CsRb3TeSSe4 (Cm)

CsRb3TeSSe4 was derived from Rb2TeSe2 (Cmc21) by replacing 50% of the Te by S in an ordered pattern, then replacing 25% of the Rb by Cs in an ordered pattern.

Method
HSE06: hybrid DFT (VASP), gave the structure
r2SCAN: meta-GGA DFT (VASP), relaxed for itself

Computing times, on virtual CPUs of a shared AMD EPYC server
Method | k-points | One run
HSE06 (VASP) | 3×3×2 | 6.5 min on 8 CPUs
r2SCAN (VASP) | 4×4×3 | 4 min on 1 CPU
MS0 (VASP) | 4×4×3 | 6.4 min on 1 CPU
PBE0 (VASP) | 2×2×2 | 3.2 min on 4 CPUs
One run is the wall time to compute the 10-atom cell from scratch, at fixed geometry with those k-points, plus any analysis of its bands, orbitals and charges, which differs between methods. Semilocal runs correct the energies, forces and stresses of HSE06 (VASP) for a coarse k-mesh, and a single run's time leaves them out.

Spin-orbit coupling is left out of the properties listed below, though the crystal holds Te. The formation energy's elemental references include the S8 molecule. The HSE06 k-mesh is coarse, which can put its gap about 0.05 eV off.

Structure
The crystal is monoclinic (Cm). Its primitive cell in JSON:
{"lattice_angstrom": [[-4.0078, 0.1889, 5.6298], [-4.0078, -0.1889, -5.6298], [0.0, -8.1948, -0.066]], "species": ["Se", "Se", "Se", "Se", "Cs", "Rb", "Rb", "Rb", "S", "Te"], "fractional": [[0.1002, 0.4192, 0.834], [0.8839, 0.5669, 0.3254], [0.5808, 0.8998, 0.834], [0.4331, 0.1161, 0.3254], [0.9211, 0.0789, 0.482], [0.0859, 0.9141, 0.9837], [0.6058, 0.3942, 0.722], [0.4012, 0.5988, 0.1971], [0.6983, 0.3017, 0.1773], [0.2896, 0.7104, 0.6419]]}

Properties
Property | Method and value
Band gap (eV) | HSE06 gives 1.88, r2SCAN gives 1.20
Formation energy (eV/atom) | HSE06 gives −0.892, r2SCAN gives −0.970
Volume per atom (Å³) | HSE06 gives 36.97, r2SCAN gives 36.19

In HSE06 the valence edge is mainly Se p and Te p. PBE0 typically makes a semiconductor's gap 0.5 eV too wide. The hybrid PBE0 in the program VASP disagrees on the band gap, giving 2.55 eV.

Stability
At 0 K, the machine-learned potential MACE-MPA-0 finds no imaginary vibration in a supercell of 80 atoms.